Crystal record: Zr4CN (I-4m2)

Zr4CN was derived from Ti4CN (I-4m2; itself made from Ti2N by substitution) by replacing Ti by Zr.

The geometry is from r2SCAN (our DFT code, 500 eV cutoff) under symmetry constraints. Values from PBEsol (our DFT code) follow a separate relaxation.

Computing times, on virtual CPUs of a shared AMD EPYC server
Method | k-points | One run
r2SCAN (our DFT code) | 12×12×12 | 92 s on 1 CPU
PBEsol (our DFT code) | 12×12×12 | 63 s on 1 CPU
OFR2 (VASP) | 12×12×12 | not given
r2SCAN+SOC (our DFT code) | 12×12×12 | 94 s on 2 CPUs
HSE06 (our DFT code) | 10×10×10 | 70 s on 8 CPUs
HISS (our DFT code) | 10×10×10 | 77 s on 8 CPUs
One run is the wall time to compute the 6-atom cell from scratch, at fixed geometry with those k-points, plus any analysis of its bands, orbitals and charges, which differs between methods.

The formation energy's elemental references include diamond-cubic C. The plasma energy is the unscreened one, from the bands' slopes on the Fermi surface, which was sampled on a fine grid of its own, and not on the k-mesh. It is not the plasmon's energy, which is shifted by transitions between bands. Among metals that have been measured, Drude fits to optical data mostly come within 10% of such values for simple and noble metals. They are up to about 40% lower for transition metals and their compounds, and lower still for strongly correlated ones. The mean over directions is a root mean square. The resistivity is only the part that phonons cause in a perfect, ordered crystal, by the Boltzmann equation with harmonic phonons and no thermal expansion. In tests, half of 74 compounds measured 1.1 to 2 times r2SCAN's value, or 1.2 to 2.1 times PBEsol's, in part from their defects. A quarter measured more, carbides often several times as much, and a few about a third less than was computed. The mean over directions is the inverse of the mean conductivity, and is near a polycrystal's value.

The crystal is tetragonal (I-4m2). Its primitive cell in fractional coordinates:
a, b, c = 5.831, 5.831, 5.831 Å; α, β, γ = 133.78°, 133.78°, 67.43°
C 0 0 0
N 0.75 0.25 0.5
Zr 0.983 0.483 0.5
Zr 0.2344 0.2344 0
Zr 0.517 0.017 0.5
Zr 0.7656 0.7656 0

Property | Method and value
Formation energy (eV/atom) | r2SCAN gives −1.057, PBEsol gives −1.006
Volume per atom (Å³) | r2SCAN gives 16.94, PBEsol gives 16.46
Resistivity from phonons at 300 K (mean over directions), in μΩ cm | r2SCAN gives 30.5, PBEsol gives 26.7
Drude plasma energy (mean over directions), in eV | r2SCAN gives 3.67, PBEsol gives 3.81

It has no band gap in r2SCAN, and the states at the Fermi level are mainly Zr d. It has none in HSE06 or HISS either.

At 0 K, r2SCAN finds no imaginary vibration in a supercell of 384 atoms.